Relaxed structures: ZrTiO4

In strained ZrTiO4, one Ti atom in 5 was replaced by Sc, Nb or Bi. All runs used one cell of 30 atoms, in which the atoms and the lattice normal to the strained plane relaxed.

Sc substituting for Ti in ZrTiO4 (I-4m2), under -1% of biaxial strain in the (001) plane, 1 in 5, spin-polarized, relaxed in PBEsol (Quantum ESPRESSO):
{"group": "I-4", "cell": {"a": 8.605, "c": 10.381}, "sites": [["O", "4e", 0, 0, 0.2134], ["O", "4f", 0, 0.5, 0.0477], ["O", "8g", 0.0911, 0.8055, 0.5577], ["O", "8g", 0.0989, 0.307, 0.7169], ["O", "8g", 0.1119, 0.2956, 0.2942], ["O", "8g", 0.1148, 0.8095, 0.9393], ["Sc", "2c", 0, 0.5, 0.25], ["Ti", "8g", 0.1017, 0.8025, 0.7471], ["Zr", "2a", 0, 0, 0], ["Zr", "8g", 0.1041, 0.2997, 0.4996]]}

Nb substituting for Ti in ZrTiO4 (I-4m2), under -1% of biaxial strain in the (001) plane, 1 in 5, spin-polarized, relaxed in PBEsol (Quantum ESPRESSO):
{"group": "I-4", "cell": {"a": 8.605, "c": 10.357}, "sites": [["Nb", "2c", 0, 0.5, 0.25], ["O", "4e", 0, 0, 0.2119], ["O", "4f", 0, 0.5, 0.0534], ["O", "8g", 0.0991, 0.3007, 0.2921], ["O", "8g", 0.0992, 0.8005, 0.558], ["O", "8g", 0.1008, 0.2994, 0.7122], ["O", "8g", 0.1013, 0.8017, 0.9409], ["Ti", "8g", 0.0941, 0.8, 0.7495], ["Zr", "2a", 0, 0, 0], ["Zr", "8g", 0.1022, 0.2979, 0.5035]]}

Bi substituting for Ti in ZrTiO4 (I-4m2), under -1% of biaxial strain in the (001) plane, 1 in 5, spin-polarized, relaxed in PBEsol (Quantum ESPRESSO):
{"group": "I-4", "cell": {"a": 8.605, "c": 10.64}, "sites": [["Bi", "2c", 0, 0.5, 0.25], ["O", "4e", 0, 0, 0.2123], ["O", "4f", 0, 0.5, 0.0377], ["O", "8g", 0.0902, 0.8056, 0.5584], ["O", "8g", 0.1006, 0.3034, 0.7121], ["O", "8g", 0.1145, 0.8129, 0.9344], ["O", "8g", 0.1167, 0.2896, 0.3056], ["Ti", "8g", 0.0909, 0.8002, 0.7463], ["Zr", "2a", 0, 0, 0], ["Zr", "8g", 0.1079, 0.2962, 0.5068]]}
